Sn3Sb6Te11Se (Cm)

This crystal was derived from SnSb2Te4 (R-3m) by replacing 8.33% of the Te by Se in an ordered pattern.

The geometry is from r2SCAN+rVV10 (VASP, 450 eV cutoff) under symmetry constraints. Single-point runs followed with the hybrid HSE06 (VASP).

Computing times, on virtual CPUs of a shared Intel Xeon server
Method | k-points | One run
r2SCAN+rVV10 (VASP) | 3×3×2 | not given
r2SCAN+rVV10 (VASP, second run) | 3×3×2 | not given
TASK (GPAW) | 3×3×2 | 14 min on 8 CPUs
r2SCAN0 (VASP) | 2×2×1 | not given
HSE06 (VASP) | 2×2×1 | not given
One run is the wall time to compute the 21-atom cell from scratch, at fixed geometry with those k-points, plus any analysis of its bands, orbitals and charges, which differs between methods.

Spin-orbit coupling is left out of the properties listed below, though the crystal holds Sb and Te.

The crystal is monoclinic, Cm (No. 8), with a = 7.492 Å, b = 12.960 Å, c = 14.195 Å, β = 100.2°. Its sites are Sn 2a (0.000, 0, 0.9983), 4b (0.500, 0.1669, 0.9997); Sb 4b (0.069, 0.1631, 0.7210), 2a (0.580, 0, 0.7208), 4b (0.427, 0.3334, 0.2775), 2a (0.427, 0, 0.2776); Se 2a (0.872, 0, 0.6196); Te 4b (0.366, 0.1665, 0.6026), 4b (0.135, 0.3349, 0.3969), 2a (0.131, 0, 0.3970), 2a (0.713, 0, 0.1356), 4b (0.211, 0.1662, 0.1343), 4b (0.285, 0.3312, 0.8625), 2a (0.291, 0, 0.8624).

Property | Method and value
Band gap (eV) | r2SCAN+rVV10 gives 0.43, HSE06 gives 0.56
Formation energy (eV/atom) | r2SCAN+rVV10 gives −0.178
Volume per atom (Å³) | r2SCAN+rVV10 gives 32.29
Harmonic-mean electron mass (m_e) | r2SCAN+rVV10 gives 0.166

In r2SCAN+rVV10 the gap is direct in this ordered cell; the valence edge is mainly Te p; the conduction edge is mainly Sb p and Te s. r2SCAN0 typically makes a semiconductor's gap 0.7 eV too wide. The hybrid r2SCAN0 in the program VASP disagrees on the band gap, giving 1.33 eV. Rev-vdW-DF2 in the program VASP disagrees on the band gap, giving 0.13 eV.

Its r2SCAN+rVV10 energy of mixing from SnSb2Te4 and SnSb2Se4 in the R-3m structure is +7 meV/atom.